Relaxed structures: MgLaSn

In MgLaSn, one Sn atom in 12 was replaced by Al, As or Bi. All runs used one cell of 36 atoms, in which the atoms and the lattice relaxed.

MgLaSn (P63/mmc), relaxed in r2SCAN (VASP):
{"group": "P6_3/mmc", "cell": {"a": 4.831, "c": 17.024}, "sites": [["La", "2a", 0, 0, 0], ["La", "2b", 0, 0, 0.25], ["Mg", "4f", "1/3", "2/3", 0.6465], ["Sn", "4f", "1/3", "2/3", 0.1142]]}

Al substituting for Sn in MgLaSn (P63/mmc), 1 in 12, relaxed in r2SCAN (VASP):
{"group": "P31m", "cell": {"a": 8.386, "c": 16.834}, "sites": [["Al", "1a", 0, 0, 0.6126], ["La", "3c", 0, 0.665, 0.7478], ["La", "3c", 0, 0.6665, 0.9993], ["La", "3c", 0, 0.6679, 0.5019], ["La", "3c", 0, 0.6692, 0.2514], ["Mg", "1a", 0, 0, 0.1452], ["Mg", "1a", 0, 0, 0.3628], ["Mg", "2b", "1/3", "2/3", 0.1466], ["Mg", "2b", "1/3", "2/3", 0.3564], ["Mg", "3c", 0, 0.3264, 0.6419], ["Mg", "3c", 0, 0.333, 0.8523], ["Sn", "1a", 0, 0, 0.884], ["Sn", "2b", "1/3", "2/3", 0.6154], ["Sn", "2b", "1/3", "2/3", 0.8854], ["Sn", "3c", 0, 0.3333, 0.1147], ["Sn", "3c", 0, 0.3345, 0.3867]]}

Al substituting for Sn in MgLaSn (P63/mmc), 1 in 12, relaxed in PBEsol (VASP):
{"group": "P31m", "cell": {"a": 8.424, "c": 15.915}, "sites": [["Al", "1a", 0, 0, 0.6142], ["La", "3c", 0, 0.6656, 0.7483], ["La", "3c", 0, 0.6669, 0.9995], ["La", "3c", 0, 0.6679, 0.2509], ["La", "3c", 0, 0.6681, 0.5017], ["Mg", "1a", 0, 0, 0.1413], ["Mg", "1a", 0, 0, 0.3662], ["Mg", "2b", "1/3", "2/3", 0.1413], ["Mg", "2b", "1/3", "2/3", 0.3615], ["Mg", "3c", 0, 0.3274, 0.6373], ["Mg", "3c", 0, 0.3336, 0.8578], ["Sn", "1a", 0, 0, 0.8814], ["Sn", "2b", "1/3", "2/3", 0.6152], ["Sn", "2b", "1/3", "2/3", 0.8853], ["Sn", "3c", 0, 0.3331, 0.1144], ["Sn", "3c", 0, 0.3339, 0.3868]]}

As substituting for Sn in MgLaSn (P63/mmc), 1 in 12, relaxed in r2SCAN (VASP):
{"group": "P31m", "cell": {"a": 8.308, "c": 17.092}, "sites": [["As", "1a", 0, 0, 0.6157], ["La", "3c", 0, 0.6648, 0.7494], ["La", "3c", 0, 0.6651, 0.2507], ["La", "3c", 0, 0.6663, 0], ["La", "3c", 0, 0.67, 0.5005], ["Mg", "1a", 0, 0, 0.148], ["Mg", "1a", 0, 0, 0.3506], ["Mg", "2b", "1/3", "2/3", 0.1471], ["Mg", "2b", "1/3", "2/3", 0.3552], ["Mg", "3c", 0, 0.3252, 0.6447], ["Mg", "3c", 0, 0.3318, 0.8532], ["Sn", "1a", 0, 0, 0.8851], ["Sn", "2b", "1/3", "2/3", 0.6136], ["Sn", "2b", "1/3", "2/3", 0.8842], ["Sn", "3c", 0, 0.3324, 0.3872], ["Sn", "3c", 0, 0.3331, 0.1144]]}

As substituting for Sn in MgLaSn (P63/mmc), 1 in 12, relaxed in PBEsol (VASP):
{"group": "P31m", "cell": {"a": 8.367, "c": 16.039}, "sites": [["As", "1a", 0, 0, 0.6166], ["La", "3c", 0, 0.6637, 0.251], ["La", "3c", 0, 0.6664, 0.9997], ["La", "3c", 0, 0.6684, 0.7484], ["La", "3c", 0, 0.6727, 0.5014], ["Mg", "1a", 0, 0, 0.1436], ["Mg", "1a", 0, 0, 0.3522], ["Mg", "2b", "1/3", "2/3", 0.1424], ["Mg", "2b", "1/3", "2/3", 0.3613], ["Mg", "3c", 0, 0.3274, 0.6403], ["Mg", "3c", 0, 0.3328, 0.8573], ["Sn", "1a", 0, 0, 0.8864], ["Sn", "2b", "1/3", "2/3", 0.6126], ["Sn", "2b", "1/3", "2/3", 0.8842], ["Sn", "3c", 0, 0.3325, 0.3876], ["Sn", "3c", 0, 0.3331, 0.1143]]}

Bi substituting for Sn in MgLaSn (P63/mmc), 1 in 12, relaxed in r2SCAN (VASP):
{"group": "P31m", "cell": {"a": 8.361, "c": 17.1}, "sites": [["Bi", "1a", 0, 0, 0.6153], ["La", "3c", 0, 0.6614, 0.4978], ["La", "3c", 0, 0.666, 0.249], ["La", "3c", 0, 0.6666, 0.0006], ["La", "3c", 0, 0.6668, 0.7519], ["Mg", "1a", 0, 0, 0.1467], ["Mg", "1a", 0, 0, 0.3502], ["Mg", "2b", "1/3", "2/3", 0.1463], ["Mg", "2b", "1/3", "2/3", 0.3519], ["Mg", "3c", 0, 0.3332, 0.8554], ["Mg", "3c", 0, 0.3403, 0.6491], ["Sn", "1a", 0, 0, 0.8856], ["Sn", "2b", "1/3", "2/3", 0.6128], ["Sn", "2b", "1/3", "2/3", 0.8857], ["Sn", "3c", 0, 0.3318, 0.3852], ["Sn", "3c", 0, 0.3332, 0.1138]]}

Bi substituting for Sn in MgLaSn (P63/mmc), 1 in 12, relaxed in PBEsol (VASP):
{"group": "P31m", "cell": {"a": 8.422, "c": 16.039}, "sites": [["Bi", "1a", 0, 0, 0.6153], ["La", "3c", 0, 0.663, 0.4984], ["La", "3c", 0, 0.6656, 0.2492], ["La", "3c", 0, 0.6665, 0.0004], ["La", "3c", 0, 0.6676, 0.7514], ["Mg", "1a", 0, 0, 0.1417], ["Mg", "1a", 0, 0, 0.353], ["Mg", "2b", "1/3", "2/3", 0.1413], ["Mg", "2b", "1/3", "2/3", 0.3567], ["Mg", "3c", 0, 0.3332, 0.8601], ["Mg", "3c", 0, 0.3402, 0.6447], ["Sn", "1a", 0, 0, 0.8875], ["Sn", "2b", "1/3", "2/3", 0.6123], ["Sn", "2b", "1/3", "2/3", 0.8861], ["Sn", "3c", 0, 0.3317, 0.3855], ["Sn", "3c", 0, 0.3333, 0.1136]]}
